Magnetic moments of TbCo2P2 (P4/nmm)

The starting structure is that of CeIr2P2 (P4/nmm), with Ce replaced by Tb, and Ir replaced by Co.

Method
VASP relaxed the atoms and the lattice in PBE, with PBE PAW potentials (P, Co, Tb_3), a 520 eV cutoff, Gaussian smearing of 0.1 eV and 7×7×3 k-points along the computed cell's own vectors. The spins are collinear and spin–orbit coupling is left out, so no moment has an orbital part. An atom's moment is the part within a sphere round it, so the atoms' moments needn't add up to the cell's. In a test, a search of spin orders like the one below ended with antiparallel spins for three in four known antiferromagnets, and with parallel ones for seven in eight ferromagnets.

Computing times, on virtual CPUs of a shared Intel Xeon server
Method | k-points | Work | Runs | Total CPU time
PBE (VASP) | 7×7×3 | 1 cell of 10 atoms, relaxed | 5 | 84 min
A total includes any relaxation, mostly from another method's geometry, and further runs for band edges, spin states, other properties or references, whose cells and meshes can differ.

The 4f electrons of Tb are frozen in the core, as in Tb³⁺, so no computed moment includes theirs. By Hund's rules the free ion has 9 μB, from spin and orbit together, and a crystal's field can lower that. The PBE formation energy is against the pure elements, each relaxed by the same method, and has no fitted corrections. In a test on known compounds, such values lay typically 0.05 eV per atom from measured enthalpies, and over 0.18 in one case of ten. It doesn't show whether the crystal is stable against other compounds.

Structure
The crystal is tetragonal, P4/nmm (No. 129, origin choice 1), with a = 3.921 Å, c = 9.068 Å. These and the sites are of the conventional cell, and the computed one has 10 atoms.

Element | Site | Position | Spin moment in PBE, without the 4f electrons of Tb (μB)
P | 2a | 0, 0, 0 | 0.00
P | 2c | 1/2, 0, 0.3657 | 0.00
Co | 2b | 0, 0, 1/2 | 0.44
Co | 2c | 1/2, 0, 0.1141 | −0.03
Tb | 2c | 0, 1/2, 0.2443 | −0.01

Results
Net spin moment of the 10-atom cell, without the 4f electrons of Tb: PBE gives 0.77 μB
Formation energy: PBE gives −1.023 eV/atom
Volume: PBE gives 13.94 Å³ per atom

In PBE the state given has parallel spins, and no gap or one of under 0.1 eV. Its spins started with sizes of 2.5 μB on Co. The crystal was first relaxed from a start with parallel spins, and two other patterns of signs were then tried at that geometry. The first state is the one given. The nearest other had antiparallel spins that cancel, and lay within 1 meV per atom of Co of it, above or below. So small a difference leaves the true order open. The relaxation kept the symmetry of the atoms and their starting spins. Any distortions of under 0.02 Å were then averaged out.